Computed properties of HgPb2SnTe4 (P2/m)

HgPb2SnTe4 was built from MgPb2SnTe4 (P2/m) by replacing Mg by Hg.

How was it computed?
r2SCAN: meta-GGA DFT (our DFT code), gave the structure
HSE06: hybrid DFT (our DFT code), at the r2SCAN geometry
PBEsol: plane-wave DFT (our DFT code), relaxed for itself
MACE-MPA-0: machine-learned potential, relaxed for itself

Computing times, on virtual CPUs of a shared AMD EPYC server
Method | k-points | One run
r2SCAN (our DFT code) | 5×8×5 | 2.2 min on 1 CPU
r2SCAN (VASP) | 5×8×5 | not given
PBEsol (our DFT code) | 5×8×5 | 78 s on 1 CPU
MS-B86bl (VASP) | 5×8×5 | not given
r2SCAN+rVV10+SOC (our DFT code) | 5×8×5 | 1.7 min on 4 CPUs
HISS (our DFT code) | 3×4×3 | 77 s on 2 CPUs
HSE06 (our DFT code) | 5×8×5 | 84 s on 8 CPUs
MACE-MPA-0 | n/a | under 1 s on 1 CPU
One run is the wall time to compute the 8-atom cell from scratch, at fixed geometry with those k-points, plus any analysis of its bands, orbitals and charges, which differs between methods.

A machine-learned potential finds that this structure, once disturbed, distorts and gains at least 8 meV per atom. HSE06 tends to make a metal's bands too wide and its moments too large, so a GGA is often nearer to measurement. The density of states is a broadened average over interpolated bands, and can be 20% or more from the value at the Fermi level itself.

Where are the atoms?
The crystal is monoclinic, P2/m (No. 10), with a = 7.811 Å, b = 4.506 Å, c = 7.859 Å, β = 110.0°. Its sites are Hg 1f (0, 1/2, 1/2); Sn 1g (1/2, 0, 1/2); Te 2m (0.241, 0, 0.735), 2n (0.253, 1/2, 0.259); Pb 1a (0, 0, 0), 1e (1/2, 1/2, 0).

What is known of its stability?
At 0 K, MACE-MPA-0 finds a vibration that is very soft or unstable.

What does the calculation predict?
Property | r2SCAN | HSE06 | PBEsol | MACE-MPA-0
Formation energy (eV/atom) | −0.309 | n/a | −0.250 | −0.289
Volume per atom (Å³) | 32.49 | n/a | 31.13 | 33.03
Bulk modulus (GPa) | n/a | n/a | n/a | 38
Density of states at E_F (states/eV per atom) | 0.22 | 0.15 | 0.26 | n/a

It has no band gap in r2SCAN. It has none in HSE06 either.